Relaxed structures: ScCd3InO6

One point defect at a time was put into ScCd3InO6: Sc vacancy; Sc-on-In antisite; Cd interstitial. The perfect cell has 44 atoms. Its lattice was held, and the atoms relaxed.

ScCd3InO6 (R3m), relaxed in r2SCAN:
{"group": "R3m", "cell": {"a": 3.497, "c": 45.581}, "sites": [["Cd", "3a", 0, 0, 0.2654], ["Cd", "3a", 0, 0, 0.7387], ["Cd", "3a", 0, 0, 0.8663], ["In", "3a", 0, 0, 0.002], ["O", "3a", 0, 0, 0.0897], ["O", "3a", 0, 0, 0.1817], ["O", "3a", 0, 0, 0.3134], ["O", "3a", 0, 0, 0.6905], ["O", "3a", 0, 0, 0.8023], ["O", "3a", 0, 0, 0.9142], ["Sc", "3a", 0, 0, 0.1358]]}

ScCd3InO6 (R3m), relaxed in PBEsol:
{"group": "R3m", "cell": {"a": 3.486, "c": 45.466}, "sites": [["Cd", "3a", 0, 0, 0.1337], ["Cd", "3a", 0, 0, 0.2614], ["Cd", "3a", 0, 0, 0.7346], ["In", "3a", 0, 0, 0.998], ["O", "3a", 0, 0, 0.0858], ["O", "3a", 0, 0, 0.1976], ["O", "3a", 0, 0, 0.3094], ["O", "3a", 0, 0, 0.6867], ["O", "3a", 0, 0, 0.8183], ["O", "3a", 0, 0, 0.9103], ["Sc", "3a", 0, 0, 0.8642]]}

ScCd3InO6 (R3m), relaxed in r2SCAN+rVV10:
{"group": "R3m", "cell": {"a": 3.486, "c": 45.448}, "sites": [["Cd", "3a", 0, 0, 0.2654], ["Cd", "3a", 0, 0, 0.7386], ["Cd", "3a", 0, 0, 0.8663], ["In", "3a", 0, 0, 0.002], ["O", "3a", 0, 0, 0.0897], ["O", "3a", 0, 0, 0.1817], ["O", "3a", 0, 0, 0.3134], ["O", "3a", 0, 0, 0.6904], ["O", "3a", 0, 0, 0.8023], ["O", "3a", 0, 0, 0.9142], ["Sc", "3a", 0, 0, 0.1358]]}

A neutral Sc vacancy in ScCd3InO6 (R3m), 44-atom cell, spin-polarized, relaxed in r2SCAN:
{"group": "R3m", "cell": {"a": 6.995, "c": 45.581}, "sites": [["Cd", "3a", 0, 0, 0.1279], ["Cd", "3a", 0, 0, 0.261], ["Cd", "3a", 0, 0, 0.7425], ["Cd", "9b", 0.0036, 0.5018, 0.1383], ["Cd", "9b", 0.0086, 0.5043, 0.2624], ["Cd", "9b", 0.1699, 0.3397, 0.0667], ["In", "3a", 0, 0, 0.9913], ["In", "9b", 0.1673, 0.3347, 0.3332], ["O", "3a", 0, 0, 0.0814], ["O", "3a", 0, 0, 0.198], ["O", "3a", 0, 0, 0.309], ["O", "3a", 0, 0, 0.6934], ["O", "3a", 0, 0, 0.7935], ["O", "3a", 0, 0, 0.9398], ["O", "9b", 0.0005, 0.5003, 0.6861], ["O", "9b", 0.0148, 0.5074, 0.1909], ["O", "9b", 0.0202, 0.5101, 0.8163], ["O", "9b", 0.0209, 0.5105, 0.0884], ["O", "9b", 0.0262, 0.5131, 0.3114], ["O", "9b", 0.1695, 0.339, 0.2426], ["Sc", "9b", 0.0028, 0.5014, 0.8632]]}

A neutral Sc vacancy in ScCd3InO6 (R3m), 44-atom cell, spin-polarized, relaxed in PBEsol:
{"group": "R3m", "cell": {"a": 6.972, "c": 45.466}, "sites": [["Cd", "3a", 0, 0, 0.2386], ["Cd", "3a", 0, 0, 0.3722], ["Cd", "3a", 0, 0, 0.7578], ["Cd", "9b", 0.007, 0.5035, 0.7666], ["Cd", "9b", 0.1682, 0.3365, 0.6948], ["Cd", "9b", 0.1711, 0.3423, 0.5711], ["In", "3a", 0, 0, 0.5084], ["In", "9b", 0.0015, 0.5007, 0.5001], ["O", "3a", 0, 0, 0.1907], ["O", "3a", 0, 0, 0.3019], ["O", "3a", 0, 0, 0.4187], ["O", "3a", 0, 0, 0.5605], ["O", "3a", 0, 0, 0.7071], ["O", "3a", 0, 0, 0.8068], ["O", "9b", 0.0041, 0.5021, 0.5903], ["O", "9b", 0.168, 0.3359, 0.1472], ["O", "9b", 0.1754, 0.3508, 0.642], ["O", "9b", 0.1769, 0.3538, 0.7453], ["O", "9b", 0.1772, 0.3543, 0.0173], ["O", "9b", 0.1793, 0.3586, 0.5222], ["Sc", "9b", 0.1674, 0.3348, 0.9701]]}

A neutral Sc vacancy in ScCd3InO6 (R3m), 44-atom cell, spin-polarized, relaxed in r2SCAN+rVV10:
{"group": "R3m", "cell": {"a": 6.972, "c": 45.448}, "sites": [["Cd", "3a", 0, 0, 0.2424], ["Cd", "3a", 0, 0, 0.6275], ["Cd", "3a", 0, 0, 0.7611], ["Cd", "9b", 0.0035, 0.5017, 0.6384], ["Cd", "9b", 0.0089, 0.5044, 0.7624], ["Cd", "9b", 0.1705, 0.3409, 0.5668], ["In", "3a", 0, 0, 0.4913], ["In", "9b", 0.1675, 0.335, 0.8332], ["O", "3a", 0, 0, 0.1934], ["O", "3a", 0, 0, 0.2936], ["O", "3a", 0, 0, 0.4398], ["O", "3a", 0, 0, 0.581], ["O", "3a", 0, 0, 0.698], ["O", "3a", 0, 0, 0.8091], ["O", "9b", 0.0011, 0.5005, 0.1862], ["O", "9b", 0.0128, 0.5064, 0.6908], ["O", "9b", 0.0212, 0.5106, 0.5887], ["O", "9b", 0.0214, 0.5107, 0.3162], ["O", "9b", 0.0262, 0.5131, 0.8113], ["O", "9b", 0.1694, 0.3387, 0.7425], ["Sc", "9b", 0.0029, 0.5014, 0.3631]]}

A neutral Sc-on-In antisite in ScCd3InO6 (R3m), 44-atom cell, relaxed in r2SCAN:
{"group": "R3m", "cell": {"a": 6.995, "c": 45.581}, "sites": [["Cd", "3a", 0, 0, 0.1338], ["Cd", "3a", 0, 0, 0.2614], ["Cd", "3a", 0, 0, 0.7346], ["Cd", "9b", 0.0002, 0.5001, 0.1336], ["Cd", "9b", 0.0006, 0.5003, 0.7343], ["Cd", "9b", 0.1669, 0.3338, 0.595], ["In", "9b", 0, 0.5, 0.998], ["O", "3a", 0, 0, 0.0858], ["O", "3a", 0, 0, 0.1978], ["O", "3a", 0, 0, 0.3099], ["O", "3a", 0, 0, 0.6862], ["O", "3a", 0, 0, 0.8182], ["O", "3a", 0, 0, 0.9103], ["O", "9b", 0.0001, 0.5, 0.1978], ["O", "9b", 0.0004, 0.5002, 0.0855], ["O", "9b", 0.0069, 0.5035, 0.6862], ["O", "9b", 0.1668, 0.3336, 0.1517], ["O", "9b", 0.1669, 0.3338, 0.2438], ["O", "9b", 0.1702, 0.3404, 0.6432], ["Sc", "3a", 0, 0, 0.8642], ["Sc", "3a", 0, 0, 0.9979], ["Sc", "9b", 0.1667, 0.3335, 0.1976]]}

A neutral Sc-on-In antisite in ScCd3InO6 (R3m), 44-atom cell, relaxed in PBEsol:
{"group": "R3m", "cell": {"a": 6.972, "c": 45.466}, "sites": [["Cd", "3a", 0, 0, 0.2654], ["Cd", "3a", 0, 0, 0.7386], ["Cd", "3a", 0, 0, 0.8663], ["Cd", "9b", 0.0006, 0.5003, 0.7382], ["Cd", "9b", 0.1668, 0.3336, 0.1998], ["Cd", "9b", 0.167, 0.3341, 0.5991], ["In", "9b", 0.1667, 0.3334, 0.3353], ["O", "3a", 0, 0, 0.0898], ["O", "3a", 0, 0, 0.1818], ["O", "3a", 0, 0, 0.3137], ["O", "3a", 0, 0, 0.6902], ["O", "3a", 0, 0, 0.8021], ["O", "3a", 0, 0, 0.9142], ["O", "9b", 0.0002, 0.5001, 0.1816], ["O", "9b", 0.0007, 0.5003, 0.0895], ["O", "9b", 0.0082, 0.5041, 0.6902], ["O", "9b", 0.1667, 0.3334, 0.1356], ["O", "9b", 0.167, 0.334, 0.2478], ["O", "9b", 0.1707, 0.3414, 0.647], ["Sc", "3a", 0, 0, 0.0021], ["Sc", "3a", 0, 0, 0.1358], ["Sc", "9b", 0.0002, 0.5001, 0.1357]]}

A neutral Sc-on-In antisite in ScCd3InO6 (R3m), 44-atom cell, relaxed in r2SCAN+rVV10:
{"group": "R3m", "cell": {"a": 6.972, "c": 45.448}, "sites": [["Cd", "3a", 0, 0, 0.1337], ["Cd", "3a", 0, 0, 0.2614], ["Cd", "3a", 0, 0, 0.7345], ["Cd", "9b", 0.0002, 0.5001, 0.1335], ["Cd", "9b", 0.0006, 0.5003, 0.7343], ["Cd", "9b", 0.1669, 0.3338, 0.595], ["In", "9b", 0, 0.5, 0.998], ["O", "3a", 0, 0, 0.0858], ["O", "3a", 0, 0, 0.1978], ["O", "3a", 0, 0, 0.3099], ["O", "3a", 0, 0, 0.6862], ["O", "3a", 0, 0, 0.8182], ["O", "3a", 0, 0, 0.9103], ["O", "9b", 0.0001, 0.5, 0.1978], ["O", "9b", 0.0004, 0.5002, 0.0855], ["O", "9b", 0.0069, 0.5034, 0.6863], ["O", "9b", 0.1668, 0.3336, 0.1517], ["O", "9b", 0.1669, 0.3338, 0.2439], ["O", "9b", 0.1702, 0.3403, 0.6432], ["Sc", "3a", 0, 0, 0.8642], ["Sc", "3a", 0, 0, 0.9979], ["Sc", "9b", 0.1667, 0.3335, 0.1976]]}

A neutral Cd interstitial in ScCd3InO6 (R3m), 44-atom cell, relaxed in r2SCAN:
45
Lattice="6.9946 0 0 -3.4973 -6.0575 0 0 -4.0383 -15.1935" pbc="T T T"
O 1.787 -9.108 -14.363
O -1.711 -9.193 -14.244
O 0.112 -6.038 -14.245
O 3.465 -6.038 -14.246
In -1.709 -7.09 -14.014
Cd 1.787 -9.108 -12.219
Cd 0.214 -5.985 -11.976
Cd 3.367 -5.973 -11.978
Cd 1.78 -3.249 -11.975
O -1.711 -7.088 -11.793
O 1.795 -7.191 -11.216
O -0.055 -4.015 -11.214
O 3.621 -4.002 -11.215
Cd -1.71 -7.09 -9.382
Cd 1.788 -7.136 -9.065
Cd -0.001 -4.039 -9.063
Cd 3.576 -4.038 -9.064
O -0.012 -6.112 -8.406
O 3.589 -6.11 -8.407
O 1.787 -2.991 -8.406
O 5.285 -3.051 -8.185
O -1.709 -7.09 -6.333
Sc 0.016 -6.095 -6.334
Sc 3.56 -6.094 -6.335
Sc 1.787 -3.025 -6.334
O 1.789 -7.087 -6.234
O 0.041 -4.063 -6.234
O 3.534 -4.062 -6.234
Sc 5.285 -3.052 -6.154
O -0.04 -6.127 -4.259
O 3.617 -6.126 -4.26
O 1.787 -2.96 -4.259
O 5.285 -3.052 -3.975
Cd 1.789 -6.925 -3.491
Cd 0.181 -4.144 -3.49
Cd 3.394 -4.143 -3.491
Cd 1.788 -1.033 -3.274
Cd 5.284 -3.051 -1.565
O 0.17 -4.136 -1.258
O 3.404 -4.136 -1.258
O 5.285 -0.88 -1.258
O 1.787 -1.032 -1.111
In -3.472 -6.072 -0.174
In 0.052 -6.072 -0.174
In 1.787 -3.066 -0.174

A neutral Cd interstitial in ScCd3InO6 (R3m), 44-atom cell, relaxed in PBEsol:
45
Lattice="6.9718 0 0 -3.4859 -6.0377 0 0 -4.0252 -15.1555" pbc="T T T"
O 1.782 -9.079 -14.326
O -1.704 -9.169 -14.2
O 0.117 -6.015 -14.2
O 3.447 -6.015 -14.201
In -1.704 -7.067 -13.981
Cd 1.781 -9.078 -12.194
Cd 0.212 -5.962 -11.943
Cd 3.353 -5.956 -11.943
Cd 1.778 -3.24 -11.942
O -1.705 -7.066 -11.747
O 1.785 -7.172 -11.187
O -0.057 -3.996 -11.186
O 3.615 -3.99 -11.186
Cd -1.704 -7.066 -9.365
Cd 1.783 -7.112 -9.043
Cd -0.001 -4.026 -9.042
Cd 3.564 -4.025 -9.043
O -0.015 -6.092 -8.389
O 3.579 -6.091 -8.389
O 1.781 -2.979 -8.389
O 5.268 -3.042 -8.164
O -1.704 -7.067 -6.318
Sc 0.017 -6.073 -6.323
Sc 3.547 -6.073 -6.323
Sc 1.782 -3.016 -6.323
O 1.782 -7.064 -6.221
O 0.041 -4.049 -6.222
O 3.522 -4.049 -6.222
Sc 5.268 -3.042 -6.133
O -0.044 -6.109 -4.252
O 3.608 -6.108 -4.252
O 1.781 -2.946 -4.252
O 5.268 -3.041 -3.969
Cd 1.782 -6.898 -3.48
Cd 0.185 -4.133 -3.48
Cd 3.378 -4.132 -3.48
Cd 1.782 -1.029 -3.261
Cd 5.268 -3.041 -1.568
O 0.166 -4.121 -1.255
O 3.398 -4.121 -1.255
O 5.268 -0.882 -1.255
O 1.782 -1.029 -1.11
In -3.459 -6.054 -0.171
In 0.05 -6.053 -0.171
In 1.782 -3.054 -0.171

A neutral Cd interstitial in ScCd3InO6 (R3m), 44-atom cell, relaxed in r2SCAN+rVV10:
45
Lattice="6.9716 0 0 -3.4858 -6.0376 0 0 -4.025 -15.1494" pbc="T T T"
O 1.781 -9.079 -14.323
O -1.705 -9.166 -14.202
O 0.114 -6.017 -14.202
O 3.448 -6.016 -14.202
In -1.705 -7.066 -13.978
Cd 1.782 -9.079 -12.19
Cd 0.213 -5.962 -11.94
Cd 3.35 -5.956 -11.94
Cd 1.778 -3.242 -11.94
O -1.705 -7.066 -11.761
O 1.784 -7.173 -11.182
O -0.056 -3.997 -11.18
O 3.615 -3.99 -11.181
Cd -1.704 -7.066 -9.375
Cd 1.783 -7.115 -9.037
Cd -0.002 -4.025 -9.036
Cd 3.566 -4.023 -9.037
O -0.016 -6.094 -8.388
O 3.581 -6.091 -8.388
O 1.781 -2.976 -8.388
O 5.268 -3.042 -8.154
O -1.704 -7.066 -6.316
Sc 0.016 -6.074 -6.32
Sc 3.549 -6.073 -6.32
Sc 1.781 -3.014 -6.32
O 1.783 -7.063 -6.214
O 0.042 -4.05 -6.214
O 3.521 -4.049 -6.214
Sc 5.268 -3.041 -6.126
O -0.043 -6.108 -4.249
O 3.608 -6.107 -4.249
O 1.781 -2.945 -4.249
O 5.268 -3.041 -3.957
Cd 1.783 -6.897 -3.478
Cd 0.185 -4.132 -3.478
Cd 3.378 -4.131 -3.478
Cd 1.782 -1.028 -3.258
Cd 5.267 -3.041 -1.565
O 0.17 -4.123 -1.252
O 3.393 -4.123 -1.252
O 5.267 -0.877 -1.252
O 1.781 -1.029 -1.105
In -3.459 -6.053 -0.171
In 0.05 -6.053 -0.171
In 1.781 -3.055 -0.171
